Relaxed structures: HfZrSe2Te2

In a sheet of HfZrSe2Te2, every Hf atom was replaced by Ti or Sn. Each began in the structure of HfZrSe2Te2, and the atoms and the in-plane lattice relaxed within its symmetry.

A sheet of SnZrSe2Te2, unstable to distortion according to a learned potential, relaxed in PBE (GPAW):
6
Lattice="3.8461 0 0 0 6.9895 0 0 0 16.7292" pbc="T T F"
Te 1.923 1.126 6.493
Se 0 4.754 6.832
Zr 0 0 8.365
Sn 1.923 3.495 8.365
Se 0 2.235 9.897
Te 1.923 5.864 10.237

A sheet of TiZrSe2Te2, held on the lattice of HfZrSe2Te2, relaxed in PBE (GPAW):
6
Lattice="3.8263 0 0 0 6.7251 0 0 0 16.7539" pbc="T T F"
Te 1.913 1.2 6.549
Se 0 4.428 6.943
Zr 0 0 8.377
Ti 1.913 3.363 8.377
Se 0 2.297 9.811
Te 1.913 5.525 10.205
